Relaxed structures: Re2SeTe3

One point defect at a time was put into Re2SeTe3: Se vacancy; Re-on-Se antisite; Re interstitial. The perfect cell has 36 atoms. Its lattice was held, and the atoms relaxed.

Re2SeTe3 (P-1), relaxed in r2SCAN+rVV10:
{"group": "P-1", "cell": {"a": 6.949, "b": 7.117, "c": 7.159, "alpha": 75.03, "beta": 76.73, "gamma": 61.08}, "sites": [["Re", "2i", 0.0107, 0.3002, 0.0038], ["Re", "2i", 0.4207, 0.3222, 0.0111], ["Se", "2i", 0.103, 0.3916, 0.2712], ["Te", "2i", 0.1569, 0.8661, 0.1931], ["Te", "2i", 0.3536, 0.6565, 0.7348], ["Te", "2i", 0.3881, 0.1044, 0.7768]]}

Re2SeTe3 (P-1), relaxed in rVV10:
{"group": "P-1", "cell": {"a": 7.069, "b": 7.169, "c": 7.239, "alpha": 74.7, "beta": 61.06, "gamma": 76.64}, "sites": [["Re", "2i", 0.0109, 0.0039, 0.3004], ["Re", "2i", 0.4205, 0.011, 0.3227], ["Se", "2i", 0.1035, 0.2765, 0.3893], ["Te", "2i", 0.157, 0.1969, 0.8643], ["Te", "2i", 0.353, 0.7296, 0.659], ["Te", "2i", 0.3878, 0.7723, 0.1062]]}

A neutral Se vacancy in Re2SeTe3 (P-1), 36-atom cell, relaxed in r2SCAN+rVV10:
35
Lattice="-5.2879 1.3878 6.8425 5.1786 -4.8249 6.9845 5.0932 7.629 6.6387" pbc="T T T"
Te 0.964 -0.518 1.319
Se 2.596 4.786 4.87
Te 2.459 -1.109 5.082
Te -2.581 1.724 5.292
Te 0.69 1.971 5.522
Re 3.984 5.75 6.676
Re 4.551 -0.621 6.751
Re 2.76 3.271 6.821
Re 0.546 -0.471 6.893
Re -1.32 3.475 6.872
Re 2.305 -2.804 7.041
Te 2.623 0.833 8.172
Te 5.977 0.994 8.316
Te -1.068 1.114 8.378
Te 0.757 3.935 8.593
Se 4.176 4.215 8.614
Te 4.457 -2.292 8.728
Se 0.749 -2.029 8.806
Se 4.249 6.21 11.722
Se 0.741 -0.02 11.789
Te 0.651 6.503 11.751
Te 4.205 0.27 11.856
Te -0.96 3.142 12.119
Te 6.026 3.153 12.117
Te 2.378 3.383 12.263
Re 2.707 7.002 13.478
Re 2.2 0.824 13.573
Re 6.231 0.774 13.608
Re 4.435 4.664 13.637
Re 1.068 -1.488 13.744
Re 0.423 4.806 13.686
Te 4.223 2.138 14.945
Te 7.589 2.462 15.176
Te 2.483 5.294 15.416
Te 4.033 4.736 19.112

A neutral Se vacancy in Re2SeTe3 (P-1), 36-atom cell, relaxed in rVV10:
35
Lattice="-5.3866 1.4174 6.8501 5.2582 -4.8983 6.973 5.1748 7.7672 6.6405" pbc="T T T"
Te 0.979 -0.531 1.346
Se 2.633 4.875 4.835
Te 2.492 -1.112 5.044
Te -2.637 1.762 5.263
Te 0.699 2.015 5.496
Re 4.621 -0.626 6.749
Re 4.043 5.853 6.679
Re 2.801 3.336 6.825
Re 0.546 -0.472 6.894
Re -1.359 3.545 6.875
Re 2.337 -2.841 7.036
Te 2.659 0.852 8.199
Te 6.08 1.009 8.345
Te -1.092 1.14 8.412
Te 0.754 4.006 8.631
Se 4.242 4.29 8.652
Te 4.531 -2.333 8.758
Se 0.758 -2.061 8.841
Se 4.305 6.338 11.688
Te 0.645 6.633 11.724
Se 0.732 0 11.754
Te 4.262 0.296 11.811
Te -0.995 3.213 12.094
Te 6.112 3.227 12.082
Te 2.405 3.464 12.234
Re 2.741 7.135 13.484
Re 2.224 0.849 13.57
Re 6.324 0.801 13.6
Re 4.498 4.762 13.637
Re 1.075 -1.497 13.743
Re 0.413 4.904 13.693
Te 4.279 2.184 14.968
Te 7.706 2.517 15.201
Te 2.513 5.392 15.454
Te 4.081 4.842 19.086

A neutral Re-on-Se antisite in Re2SeTe3 (P-1), 36-atom cell, spin-polarized, relaxed in r2SCAN+rVV10:
36
Lattice="-5.2879 1.3878 6.8425 5.1786 -4.8249 6.9845 5.0932 7.629 6.6387" pbc="T T T"
Te 0.948 -0.557 1.333
Se 2.581 4.745 4.826
Te 2.476 -1.12 5.076
Te -2.595 1.728 5.293
Te 0.701 1.959 5.498
Re 3.985 5.74 6.637
Re 4.553 -0.628 6.77
Re 2.767 3.268 6.801
Re 0.546 -0.485 6.877
Re -1.294 3.458 6.865
Re 2.295 -2.811 7.032
Te 2.617 0.827 8.161
Te 5.941 1.035 8.327
Te -1.044 1.082 8.388
Te 0.789 3.927 8.573
Se 4.18 4.224 8.584
Te 4.431 -2.286 8.76
Se 0.746 -2.029 8.798
Se 4.244 6.203 11.709
Te 0.664 6.513 11.722
Se 0.781 -0.044 11.82
Te 4.163 0.278 11.849
Te -0.971 3.136 12.094
Te 6.014 3.143 12.106
Te 2.375 3.37 12.273
Re 2.707 7.002 13.472
Re 6.229 0.764 13.584
Re 2.198 0.903 13.617
Re 4.434 4.665 13.629
Re 0.415 4.81 13.651
Re 1.039 -1.524 13.795
Te 4.256 2.148 14.972
Te 7.596 2.449 15.15
Te 2.474 5.283 15.397
Re 2.424 -0.475 15.814
Te 4.044 4.756 19.129

A neutral Re-on-Se antisite in Re2SeTe3 (P-1), 36-atom cell, spin-polarized, relaxed in rVV10 (doubtful):
36
Lattice="-5.3866 1.4174 6.8501 5.2582 -4.8983 6.973 5.1748 7.7672 6.6405" pbc="T T T"
Te 0.955 -0.56 1.367
Se 2.608 4.854 4.781
Te 2.502 -1.145 5.005
Te -2.63 1.814 5.322
Te 0.742 1.98 5.419
Re 4.044 5.849 6.633
Re 4.614 -0.636 6.738
Re 0.549 -0.499 6.848
Re 2.83 3.336 6.775
Re 2.31 -2.853 7.016
Re -1.304 3.598 6.997
Te 2.65 0.843 8.16
Te 5.999 1.073 8.348
Te -0.996 1.101 8.434
Te 0.881 3.952 8.642
Se 4.259 4.301 8.611
Te 4.436 -2.3 8.795
Se 0.742 -2.061 8.823
Re -2.716 4.232 8.826
Se 4.277 6.336 11.664
Te 0.672 6.674 11.692
Se 0.776 -0.019 11.772
Te 4.211 0.307 11.829
Te -1.013 3.215 12.025
Te 6.081 3.196 12.073
Te 2.395 3.442 12.254
Re 2.751 7.169 13.491
Re 6.302 0.778 13.593
Re 2.177 0.938 13.64
Re 4.491 4.766 13.621
Re 0.399 4.91 13.635
Re 1.005 -1.479 13.828
Te 4.289 2.187 15.015
Te 7.707 2.5 15.177
Te 2.499 5.38 15.422
Te 4.082 4.868 19.1

A neutral Re interstitial in Re2SeTe3 (P-1), 36-atom cell, spin-polarized, relaxed in r2SCAN+rVV10:
37
Lattice="-5.2879 1.3878 6.8425 5.1786 -4.8249 6.9845 5.0932 7.629 6.6387" pbc="T T T"
Se 2.497 4.759 4.9
Te 2.527 -1.068 5.086
Te -2.641 1.677 5.265
Te 0.73 1.945 5.518
Re 3.958 5.746 6.634
Re 4.572 -0.674 6.823
Re -1.262 3.383 6.83
Re -2.102 -0.411 6.933
Re 0.633 -0.439 6.921
Re 2.681 3.295 6.872
Re 2.274 -2.784 7.019
Re 5.362 3.259 7.32
Te -4.29 0.79 8.145
Te 2.666 0.839 8.23
Te 5.991 0.903 8.46
Te -0.817 1.136 8.614
Te 0.723 3.982 8.582
Te 4.343 -2.382 8.748
Se 0.706 -2.077 8.783
Se 3.852 4.447 8.791
Te 0.229 6.776 11.036
Se 4.317 6.364 11.67
Se 0.771 -0.095 11.849
Te 4.178 0.169 11.837
Te 2.612 3.104 11.903
Te 6.029 3.193 12.072
Te -0.871 3.127 12.259
Re 1.586 5.384 12.648
Re 6.168 0.829 13.597
Re 2.198 0.867 13.602
Re 4.36 4.744 13.561
Re 0.988 -1.598 13.793
Te 4.194 2.279 14.833
Te 7.599 2.482 15.129
Te 2.45 5.348 15.438
Se 2.407 -0.637 15.576
Te 4.01 4.742 19.126

A neutral Re interstitial in Re2SeTe3 (P-1), 36-atom cell, spin-polarized, relaxed in rVV10:
37
Lattice="-5.3866 1.4174 6.8501 5.2582 -4.8983 6.973 5.1748 7.7672 6.6405" pbc="T T T"
Se 2.531 4.848 4.865
Te 2.561 -1.071 5.05
Te -2.703 1.708 5.236
Te 0.734 1.986 5.496
Re 4.016 5.85 6.637
Re 4.644 -0.678 6.82
Re -1.3 3.439 6.835
Re -2.148 -0.418 6.934
Re 0.635 -0.439 6.926
Re 2.721 3.359 6.872
Re 2.303 -2.819 7.018
Re 5.456 3.334 7.311
Te -4.371 0.803 8.181
Te 2.703 0.859 8.256
Te 6.09 0.934 8.482
Te 0.727 4.051 8.616
Te -0.842 1.154 8.658
Te 4.411 -2.418 8.782
Se 0.707 -2.111 8.819
Se 3.919 4.524 8.826
Te 0.204 6.925 11.015
Se 4.387 6.497 11.633
Se 0.764 -0.083 11.814
Te 4.231 0.188 11.798
Te 2.637 3.169 11.855
Te 6.118 3.269 12.036
Te -0.901 3.196 12.232
Re 1.618 5.504 12.626
Re 2.217 0.89 13.599
Re 6.261 0.856 13.587
Re 4.425 4.845 13.556
Re 0.989 -1.612 13.796
Te 4.248 2.33 14.834
Te 7.712 2.538 15.155
Te 2.483 5.448 15.489
Se 2.434 -0.639 15.614
Te 4.055 4.855 19.109
